Computed properties of Zr2CoAuIn (Cmmm)

This crystal was derived from Zr2NiAuIn (Cmmm; itself made from Zr2Ni2In by substitution) by replacing Ni by Co.

Structure relaxed by PBEsol in the program GPAW. Also run on that structure: r2SCAN (VASP). Relaxed separately: the machine-learned potential MACE-MPA-0.

Computing times, on virtual CPUs of a shared server
Method | k-points | One run
PBEsol (GPAW) | 5×5×10 | 3.3 min on 8 CPUs
r2SCAN (VASP) | 5×5×10 | not given
MACE-MPA-0 | n/a | under 1 s on 1 CPU
One run is the wall time to compute the 10-atom cell from scratch, at fixed geometry with those k-points, plus any analysis of its bands, orbitals and charges, which differs between methods.

The density of states is a broadened average over interpolated bands, and can be 20% or more from the value at the Fermi level itself. The properties listed below are for a state with no moment on Co. A review of the runs doubts the density of states from PBEsol (GPAW) and r2SCAN (VASP), as the k-mesh, or the interpolation on it, may be too coarse.

Formation energy (eV/atom): PBEsol gives −0.561, MACE-MPA-0 gives −0.493
Volume per atom (Å³): PBEsol gives 18.20, MACE-MPA-0 gives 19.19
Bulk modulus (GPa): MACE-MPA-0 gives 104
Density of states at E_F (states/eV per atom): PBEsol gives 0.56, r2SCAN gives 0.50

It has no band gap in PBEsol, and the states at the Fermi level are mainly Zr d and Co d.

At 0 K, MACE-MPA-0 finds it unstable, with imaginary vibration in a supercell of 40 atoms (down to 48i cm⁻¹).

The crystal is orthorhombic (Cmmm). Its primitive cell in extended XYZ format, in Å:
10
Lattice="0 -5.34 -5.1791 0 5.34 -5.1791 3.2909 0 0" pbc="T T T"
Co 0 0 -9.064
Co 0 0 -1.294
Zr 1.645 -3.722 -5.179
Zr 1.645 0 -3.173
Zr 1.645 0 -7.185
Zr 1.645 3.722 -5.179
In 0 2.67 -2.59
In 0 -2.67 -2.59
Au 0 -1.382 -5.179
Au 0 1.382 -5.179